Relaxed structures: Sn3Si7

The amount of As in Sn3Si7 was varied, by putting it in place of one Si atom (site 7 of 7) in cells of 30 and 10 atoms. In each cell the atoms and the lattice relaxed.

As substituting for Si (site 7 of 7) in Sn3Si7 (R3m), 4.76% As, relaxed in PBEsol:
30
Lattice="-6.1434 -3.5471 -0.0001 -6.1434 3.5471 0.0001 0 -2.3649 -16.5716" pbc="T T T"
Si -10.148 -1.236 -15.548
Si -2.139 -1.236 -15.548
Si -6.143 -1.076 -15.548
As -6.143 -3.547 -14.923
Si -8.191 0 -14.851
Si -4.095 0 -14.851
Si -6.143 -3.547 -12.507
Si -8.191 0 -12.513
Si -4.095 0 -12.513
Si -8.196 -2.362 -11.869
Si -4.091 -2.362 -11.869
Si -6.143 1.177 -11.869
Sn -8.186 -2.369 -9.269
Sn -4.101 -2.369 -9.269
Sn -6.143 1.19 -9.269
Si -10.235 -1.184 -8.326
Si -6.143 -1.178 -8.329
Si -2.051 -1.184 -8.326
Si -10.237 -1.184 -5.994
Si -6.143 -1.179 -5.997
Si -2.05 -1.184 -5.994
Sn -6.143 -3.545 -5.062
Sn -8.19 -0.001 -5.053
Sn -4.097 -0.001 -5.053
Sn -6.143 -3.547 -2.247
Sn -8.191 -0.001 -2.241
Sn -4.096 -0.001 -2.241
Si -8.19 -2.366 -1.309
Si -4.096 -2.366 -1.309
Si -6.143 1.184 -1.309

As substituting for Si (site 7 of 7) in Sn3Si7 (R3m), 14.3% As, relaxed in PBEsol:
10
Lattice="2.079 3.6009 0 2.079 -3.6009 0 -2.079 1.2003 -16.2434" pbc="T T T"
Si 0 2.401 -15.153
As 0 0 -14.641
Si 0 0 -12.263
Si 2.079 1.2 -11.713
Sn 2.079 1.2 -9.106
Si 0 2.401 -8.2
Si 2.079 -1.2 -5.863
Sn 0 0 -4.959
Sn 0 0 -2.136
Si 2.079 1.2 -1.244
